Computed properties of SnZn3O4 (C2/m)

SnZn3O4 was built from MgZn3O4 (C2/m; itself made from ZnO by substitution) by replacing Mg by Sn.

Method
The geometry is from LDA (420 eV cutoff) under symmetry constraints. Single-point runs followed with the hybrid B3LYP. Values from the machine-learned potential SevenNet-l3i5 follow a separate relaxation.

Computing times, on virtual CPUs of a shared Intel Xeon (Granite Rapids) server
Method | k-points | One run
LDA | 12×12×7 | 2.9 min on 1 CPU
r2SCAN | 12×12×7 | 2 min on 2 CPUs
B3LYP | 7×7×4 | 1.8 min on 6 CPUs
SevenNet-l3i5 | n/a | under 1 s on 1 CPU
One run is the wall time to compute the 8-atom cell from scratch, at fixed geometry with those k-points, plus any analysis of its bands, orbitals and charges, which differs between methods.

A machine-learned potential finds that this structure, once disturbed, distorts and gains at least 150 meV per atom. The B3LYP k-mesh misses a band edge, which was reached by a step of 0.19 eV along the LDA bands.

Structure
The crystal is monoclinic (C2/m). Its primitive cell in POSCAR format:
SnZn3O4
1.0
5.067 -1.5088 0.0244
5.067 1.5088 0.0244
-0.9022 0 5.9461
O Sn Zn
4 1 3
Direct
0.13 0.13 0.2913
0.6286 0.6286 0.8737
0.87 0.87 0.7087
0.3714 0.3714 0.1263
0.5 0.5 0.5
0 0 0
0.7402 0.7402 0.198
0.2598 0.2598 0.802

Sn has 6 O at 2.43 to 2.46 Å.

Stability
At 0 K, LDA finds it unstable, with imaginary vibration at the zone centre (down to 92i cm⁻¹).

Properties
Band gap (eV): LDA gives 0.78, B3LYP gives 1.95
Formation energy (eV/atom): LDA gives −1.355, SevenNet-l3i5 gives −1.118
Volume per atom (Å³): LDA gives 11.37, SevenNet-l3i5 gives 12.38
Bulk modulus (GPa): SevenNet-l3i5 gives 81
Highest TO phonon at Γ (cm⁻¹): LDA gives 495, SevenNet-l3i5 gives 447

In LDA the gap is indirect; the valence edge is mainly O p and Sn s; the conduction edge is mainly Sn p and O p.